Relaxed structures: In2GaB2N5

In In2GaB2N5, every Ga atom was replaced by Al or Sc. Each began in the structure of In2GaB2N5, and the atoms and the lattice relaxed within its symmetry.

In2GaB2N5 (R3m), unstable to distortion according to a learned potential, relaxed in PBEsol (VASP):
{"group": "R3m", "cell": {"a": 3.084, "c": 38.797}, "sites": [["B", "3a", 0, 0, 0.2041], ["B", "3a", 0, 0, 0.59], ["Ga", "3a", 0, 0, 0.3998], ["In", "3a", 0, 0, 0.8066], ["In", "3a", 0, 0, 0.9913], ["N", "3a", 0, 0, 0.1665], ["N", "3a", 0, 0, 0.3518], ["N", "3a", 0, 0, 0.5515], ["N", "3a", 0, 0, 0.7523], ["N", "3a", 0, 0, 0.9362]]}

In2AlB2N5 (R3m), unstable to distortion according to a learned potential, relaxed in PBEsol (VASP):
{"group": "R3m", "cell": {"a": 3.063, "c": 38.563}, "sites": [["Al", "3a", 0, 0, 0.5998], ["B", "3a", 0, 0, 0.4098], ["B", "3a", 0, 0, 0.796], ["In", "3a", 0, 0, 0.0081], ["In", "3a", 0, 0, 0.1943], ["N", "3a", 0, 0, 0.0635], ["N", "3a", 0, 0, 0.2491], ["N", "3a", 0, 0, 0.4486], ["N", "3a", 0, 0, 0.6469], ["N", "3a", 0, 0, 0.8339]]}

In2ScB2N5 (R3m), unstable to distortion according to a learned potential, relaxed in r2SCAN (VASP):
{"group": "R3m", "cell": {"a": 3.17, "c": 39.468}, "sites": [["B", "3a", 0, 0, 0.4112], ["B", "3a", 0, 0, 0.7961], ["In", "3a", 0, 0, 0.0107], ["In", "3a", 0, 0, 0.1909], ["N", "3a", 0, 0, 0.0649], ["N", "3a", 0, 0, 0.2438], ["N", "3a", 0, 0, 0.4487], ["N", "3a", 0, 0, 0.6512], ["N", "3a", 0, 0, 0.8329], ["Sc", "3a", 0, 0, 0.5996]]}

In2ScB2N5 (R3m), unstable to distortion according to a learned potential, relaxed in PBEsol (VASP):
{"group": "R3m", "cell": {"a": 3.144, "c": 39.455}, "sites": [["B", "3a", 0, 0, 0.411], ["B", "3a", 0, 0, 0.7958], ["In", "3a", 0, 0, 0.0109], ["In", "3a", 0, 0, 0.1911], ["N", "3a", 0, 0, 0.0651], ["N", "3a", 0, 0, 0.2439], ["N", "3a", 0, 0, 0.4487], ["N", "3a", 0, 0, 0.651], ["N", "3a", 0, 0, 0.8328], ["Sc", "3a", 0, 0, 0.5997]]}

In2ScB2N5 (R3m), held on the lattice of In2GaB2N5, relaxed in r2SCAN (VASP):
{"group": "R3m", "cell": {"a": 3.103, "c": 38.808}, "sites": [["B", "3a", 0, 0, 0.2044], ["B", "3a", 0, 0, 0.5891], ["In", "3a", 0, 0, 0.8089], ["In", "3a", 0, 0, 0.9889], ["N", "3a", 0, 0, 0.1673], ["N", "3a", 0, 0, 0.3488], ["N", "3a", 0, 0, 0.5513], ["N", "3a", 0, 0, 0.7563], ["N", "3a", 0, 0, 0.9349], ["Sc", "3a", 0, 0, 0.4002]]}

In2ScB2N5 (R3m), held on the lattice of In2GaB2N5, relaxed in PBEsol (VASP):
{"group": "R3m", "cell": {"a": 3.084, "c": 38.799}, "sites": [["B", "3a", 0, 0, 0.4107], ["B", "3a", 0, 0, 0.7953], ["In", "3a", 0, 0, 0.0113], ["In", "3a", 0, 0, 0.1913], ["N", "3a", 0, 0, 0.0653], ["N", "3a", 0, 0, 0.2438], ["N", "3a", 0, 0, 0.4487], ["N", "3a", 0, 0, 0.6511], ["N", "3a", 0, 0, 0.8326], ["Sc", "3a", 0, 0, 0.5999]]}
